Trigonal YSc2Te3 from first principles

YSc2Te3 was built from YSc2S3 (P-3m1) by replacing S by Te.

r2SCAN: meta-GGA DFT (VASP), gave the structure
HSE06: hybrid DFT (VASP), at the r2SCAN geometry
PBEsol: plane-wave DFT (VASP), relaxed for itself
MACE-MPA-0: machine-learned potential, relaxed for itself

Computing times, on virtual CPUs of a shared Intel Xeon server
Method | k-points | One run
r2SCAN (VASP) | 11×11×4 | not given
r2SCAN (GPAW) | 11×11×4 | 4.5 min on 8 CPUs
PBEsol (VASP) | 11×11×4 | not given
SCAN+rVV10 (VASP) | 11×11×4 | not given
LAK (VASP) | 11×11×4 | not given
HSE06 (VASP) | 10×10×4 | not given
HSE12s (VASP) | 10×10×4 | not given
MACE-MPA-0 | n/a | under 1 s on 1 CPU
One run is the wall time to compute the 6-atom cell from scratch, at fixed geometry with those k-points, plus any analysis of its bands, orbitals and charges, which differs between methods. HSE06 (VASP) takes its exact exchange from every second k-point along each axis.

A machine-learned potential finds that this structure, once disturbed, distorts and gains at least 31 meV per atom. HSE06 tends to make a metal's bands too wide and its moments too large, so a GGA is often nearer to measurement. The density of states is a broadened average over interpolated bands, and can be 20% or more from the value at the Fermi level itself.

The crystal is trigonal (P-3m1). Its primitive cell in extended XYZ format, in Å:
6
Lattice="2.1133 0 3.6604 2.1133 0 -3.6604 0 10.4009 0" pbc="T T T"
Te 0 5.2 0
Te 2.113 8.535 -1.22
Te 2.113 1.866 1.22
Sc 2.113 3.529 -1.22
Sc 2.113 6.872 1.22
Y 0 0 0

Property | r2SCAN | HSE06 | PBEsol | MACE-MPA-0
Formation energy (eV/atom) | −1.357 | n/a | −1.222 | −1.195
Volume per atom (Å³) | 26.82 | n/a | 25.69 | 26.88
Bulk modulus (GPa) | n/a | n/a | n/a | 58
Density of states at E_F (states/eV per atom) | 0.69 | 0.56 | 0.66 | n/a

It has no band gap in r2SCAN, and the states at the Fermi level are mainly Sc d. It has none in HSE06 or HSE12s either.

At 0 K, MACE-MPA-0 finds it unstable, with imaginary vibration in a supercell of 24 atoms (down to 44i cm⁻¹).